Crystal record: Cs4Ni3ZnF12 (R-3m)

The starting structure is that of Cs4CdNi3F12 (R-3m), with Cd replaced by Zn.

Method
VASP relaxed the atoms and the lattice in PBE+U, with PBE PAW potentials (F, Ni_pv, Zn, Cs_sv), a 520 eV cutoff, Gaussian smearing of 0.05 eV, U = 6.2 eV on Ni d and 4×4×4 k-points along the computed cell's own vectors. r2SCAN was run once at that geometry, with no U, from the same starting spins. The spins are collinear and spin–orbit coupling is left out, so no moment has an orbital part. An atom's moment is the part within a sphere round it, so the atoms' moments needn't add up to the cell's. In a test, such moments on V to Ni lay typically 0.2 to 0.4 μB from measured ordered moments. In a test, a search of spin orders like the one below ended with antiparallel spins for three in four known antiferromagnets, and with parallel ones for seven in eight ferromagnets.

Computing times, on virtual CPUs of a shared Intel Xeon server
Method | k-points | Work | Runs | Total CPU time
PBE+U (VASP) | 4×4×4 | 1 cell of 20 atoms, relaxed | 4 | 2.4 h
r2SCAN (VASP) | 4×4×4 | 1 cell of 20 atoms, fixed geometry | 1 | 94 min
A total includes any relaxation, mostly from another method's geometry, and further runs for band edges, spin states, other properties or references, whose cells and meshes can differ.

The PBE+U formation energy is against the pure elements, each relaxed by the same method but with no U on Ni. It includes the fitted corrections of Wang et al. (2021) that the Materials Project uses: −0.462 eV for each F and −2.541 eV for each Ni. In a test on known compounds, such values lay typically 0.05 eV per atom from measured enthalpies, and over 0.18 in one case of ten. It doesn't show whether the crystal is stable against other compounds.

Results
Net spin moment of the 20-atom cell: PBE+U gives 6.00 μB, r2SCAN gives 6.00 μB
Formation energy: PBE+U gives −2.663 eV/atom
Volume: PBE+U gives 16.53 Å³ per atom

In PBE+U the state given has parallel spins, and a gap at the computed k-points. Its spins started with sizes of 3 μB on Ni. The crystal was first relaxed from a start with parallel spins, and two other patterns of signs were then tried at that geometry. The first state is the one given. The nearest other had antiparallel spins that don't cancel, with a net moment of 2.00 μB for this cell, and lay within 1 meV per atom of Ni of it, above or below. So small a difference leaves the true order open. The relaxation kept the symmetry of the atoms and their starting spins. Any distortions of under 0.02 Å were then averaged out.

Structure
The crystal is trigonal, R-3m (No. 166, hexagonal axes), with a = 6.188 Å, c = 29.898 Å. These and the sites are of the conventional cell, and the computed one has 20 atoms.

Element | Site | Position | Spin moment in PBE+U (μB) | Spin moment in r2SCAN (μB)
F | 18h | 0.0496, 0.5248, 0.1217 | 0.05 | 0.08
F | 18h | 0.1664, 0.3328, 0.0393 | 0.02 | 0.03
Ni | 6c | 0, 0, 0.4078 | 1.84 | 1.76
Ni | 3b | 0, 0, 1/2 | 1.82 | 1.74
Zn | 3a | 0, 0, 0 | 0.02 | 0.02
Cs | 6c | 0, 0, 0.2863 | 0.00 | 0.00
Cs | 6c | 0, 0, 0.1288 | 0.00 | 0.00